Relaxed structures: SnSeTe

Films of SnSeTe with (110) faces were cut to different thicknesses. Each has the bulk's composition, and bare surfaces. Indices refer to the conventional cell of the ordered crystal (C2/m). The in-plane lattice was held at the bulk's, and all atoms relaxed.

The (110) surface of SnSeTe (C2/m), 3.8 Å film, relaxed in PBEsol:
6
Lattice="7.0685 0 0 -3.2541 6.1328 0 0 0 15.9145" pbc="T T F"
Se 5.442 1.389 6.092
Te 1.868 3.819 7.47
Sn 0.097 1.732 7.962
Sn 3.718 1.783 7.953
Te -1.307 5.828 8.444
Se 5.441 2.126 9.822

The (110) surface of SnSeTe (C2/m), 11.4 Å film, relaxed in PBEsol:
18
Lattice="7.0685 0 0 -3.2541 6.1328 0 0 0 23.4887" pbc="T T F"
Se 2.734 6.088 6.609
Sn 3.9 1.855 6.918
Te 1.521 3.935 7.389
Te -0.777 5.742 8.1
Sn 0.041 1.185 8.942
Se 4.911 2.705 9.275
Se 2.826 5.343 10.424
Sn 3.724 0.622 10.745
Te 1.426 2.484 11.309
Te -0.866 4.546 12.179
Sn 0.091 0.275 12.744
Se 4.803 1.686 13.065
Se 2.717 4.325 14.214
Sn 0.519 5.845 14.547
Te 1.338 1.288 15.389
Te -0.961 3.095 16.1
Sn 3.729 5.175 16.571
Se 4.895 0.941 16.88

The (110) surface of SnSeTe (C2/m), 15.1 Å film, relaxed in PBEsol:
24
Lattice="7.0685 0 0 -3.2541 6.1328 0 0 0 27.2758" pbc="T T F"
Se 2.758 6.091 6.586
Sn 3.905 1.865 6.89
Te 1.574 3.979 7.443
Te -0.767 5.775 8.105
Sn 0.044 1.142 8.957
Se 4.948 2.694 9.233
Se 2.811 5.313 10.422
Sn 3.744 0.653 10.781
Te 1.39 2.459 11.314
Te -0.891 4.488 12.049
Sn 0.074 0.2 12.779
Se 4.84 1.583 13.163
Se 2.789 4.138 14.113
Sn 0.487 5.521 14.497
Te 1.451 1.233 15.227
Te -0.829 3.262 15.962
Sn 3.885 5.067 16.495
Se 4.818 0.407 16.854
Se 2.681 3.027 18.043
Sn 0.516 4.579 18.319
Te -1.927 6.078 19.171
Te 6.055 1.742 19.833
Sn 3.724 3.856 20.386
Se 1.617 5.763 20.69
